Relaxed structures: TiSnSSe3

In a sheet of TiSnSSe3, every Ti atom was replaced by Ge, Zr or Mo. Each began in the structure of TiSnSSe3, and the atoms and the in-plane lattice relaxed within its symmetry.

A sheet of GeSnSSe3, relaxed in PBE (VASP):
6
Lattice="0 -6.4291 0 3.7101 0 0 0 0 16.0754" pbc="T T F"
Se 0 -4.377 6.481
Se 1.855 -1.006 6.519
Ge 0 -6.415 8.049
Sn 1.855 -3.23 8.08
S 1.855 -5.439 9.446
Se 0 -2.035 9.658

A sheet of ZrSnSSe3, relaxed in PBE (VASP):
6
Lattice="0 -6.8219 0 3.77 0 0 0 0 16.193" pbc="T T F"
Se 1.885 -0.923 6.511
Se 0 -4.662 6.561
Sn 1.885 -3.188 7.818
Zr 0 -6.789 8.392
Se 0 -2.433 9.612
S 1.885 -5.881 9.693

A sheet of MoSnSSe3, unstable to distortion according to a learned potential, relaxed in PBE (VASP):
6
Lattice="0 -6.8235 0 3.5742 0 0 0 0 16.1497" pbc="T T F"
Se 0 -4.892 6.491
Se 1.787 -0.976 6.673
Sn 1.787 -3.442 7.848
Mo 0 -0.025 8.359
S 1.787 -5.665 9.456
Se 0 -2.058 9.63

A sheet of MoSnSSe3, unstable to distortion according to a learned potential, relaxed in PBEsol (our DFT code):
6
Lattice="0 -6.7239 0 3.5034 0 0 0 0 16.1497" pbc="T T F"
Se 0 -4.839 6.508
Se 1.752 -0.962 6.676
Sn 1.752 -3.382 7.86
Mo 0 -0.018 8.351
S 1.752 -5.561 9.452
Se 0 -2.049 9.61

A sheet of GeSnSSe3, held on the lattice of TiSnSSe3, relaxed in PBE (VASP):
6
Lattice="0 -6.5881 0 3.6388 0 0 0 0 16.1583" pbc="T T F"
Se 0 -4.49 6.515
Se 1.819 -1.029 6.565
Ge 0 -6.566 8.091
Sn 1.819 -3.307 8.113
S 1.819 -5.574 9.479
Se 0 -2.091 9.696

A sheet of GeSnSSe3, held on the lattice of TiSnSSe3, relaxed in PBEsol (our DFT code):
6
Lattice="0 -6.5048 0 3.5473 0 0 0 0 16.1583" pbc="T T F"
Se 0 -4.452 6.516
Se 1.774 -1.018 6.576
Ge 0 -6.484 8.097
Sn 1.774 -3.264 8.106
S 1.774 -5.498 9.475
Se 0 -2.051 9.688
